Relaxed structures: Hf3S4SeTe

In Hf3S4SeTe, every Hf atom was replaced by Ti, Zr or Sn. Each began in the structure of Hf3S4SeTe, and the atoms and the lattice relaxed within its symmetry.

Ti3S4SeTe (P3m1), relaxed in rev-vdW-DF2 (VASP):
{"group": "P3m1", "cell": {"a": 3.454, "c": 17.75}, "sites": [["S", "1a", 0, 0, 0.2493], ["S", "1a", 0, 0, 0.9329], ["S", "1c", "2/3", "1/3", 0.091], ["S", "1c", "2/3", "1/3", 0.4071], ["Se", "1a", 0, 0, 0.5667], ["Te", "1c", "2/3", "1/3", 0.7608], ["Ti", "1b", "1/3", "2/3", 0.0124], ["Ti", "1b", "1/3", "2/3", 0.3277], ["Ti", "1b", "1/3", "2/3", 0.6521]]}

Zr3S4SeTe (P3m1), relaxed in rev-vdW-DF2 (VASP):
{"group": "P3m1", "cell": {"a": 3.698, "c": 18.191}, "sites": [["S", "1a", 0, 0, 0.2489], ["S", "1a", 0, 0, 0.9308], ["S", "1c", "2/3", "1/3", 0.0896], ["S", "1c", "2/3", "1/3", 0.4076], ["Se", "1a", 0, 0, 0.5674], ["Te", "1c", "2/3", "1/3", 0.7628], ["Zr", "1b", "1/3", "2/3", 0.0106], ["Zr", "1b", "1/3", "2/3", 0.328], ["Zr", "1b", "1/3", "2/3", 0.6543]]}

Sn3S4SeTe (P3m1), relaxed in r2SCAN+D3(BJ) (VASP):
{"group": "P3m1", "cell": {"a": 3.751, "c": 18.448}, "sites": [["S", "1a", 0, 0, 0.2497], ["S", "1a", 0, 0, 0.9335], ["S", "1c", "2/3", "1/3", 0.089], ["S", "1c", "2/3", "1/3", 0.4051], ["Se", "1a", 0, 0, 0.569], ["Sn", "1b", "1/3", "2/3", 0.0117], ["Sn", "1b", "1/3", "2/3", 0.3272], ["Sn", "1b", "1/3", "2/3", 0.6555], ["Te", "1c", "2/3", "1/3", 0.7593]]}

Sn3S4SeTe (P3m1), relaxed in rev-vdW-DF2 (VASP):
{"group": "P3m1", "cell": {"a": 3.771, "c": 18.209}, "sites": [["S", "1a", 0, 0, 0.2472], ["S", "1a", 0, 0, 0.9311], ["S", "1c", "2/3", "1/3", 0.0919], ["S", "1c", "2/3", "1/3", 0.4077], ["Se", "1a", 0, 0, 0.5652], ["Sn", "1b", "1/3", "2/3", 0.0121], ["Sn", "1b", "1/3", "2/3", 0.3271], ["Sn", "1b", "1/3", "2/3", 0.6545], ["Te", "1c", "2/3", "1/3", 0.7632]]}

Ti3S4SeTe (P3m1), held on the lattice of Hf3S4SeTe, relaxed in r2SCAN+D3(BJ) (VASP):
{"group": "P3m1", "cell": {"a": 3.683, "c": 18.316}, "sites": [["S", "1a", 0, 0, 0.2584], ["S", "1a", 0, 0, 0.9406], ["S", "1c", "2/3", "1/3", 0.0823], ["S", "1c", "2/3", "1/3", 0.4], ["Se", "1a", 0, 0, 0.5758], ["Te", "1c", "2/3", "1/3", 0.751], ["Ti", "1b", "1/3", "2/3", 0.0119], ["Ti", "1b", "1/3", "2/3", 0.3287], ["Ti", "1b", "1/3", "2/3", 0.6512]]}

Ti3S4SeTe (P3m1), held on the lattice of Hf3S4SeTe, relaxed in rev-vdW-DF2 (VASP):
{"group": "P3m1", "cell": {"a": 3.665, "c": 18.235}, "sites": [["S", "1a", 0, 0, 0.2576], ["S", "1a", 0, 0, 0.9384], ["S", "1c", "2/3", "1/3", 0.0829], ["S", "1c", "2/3", "1/3", 0.4021], ["Se", "1a", 0, 0, 0.5741], ["Te", "1c", "2/3", "1/3", 0.7532], ["Ti", "1b", "1/3", "2/3", 0.0112], ["Ti", "1b", "1/3", "2/3", 0.3292], ["Ti", "1b", "1/3", "2/3", 0.6513]]}
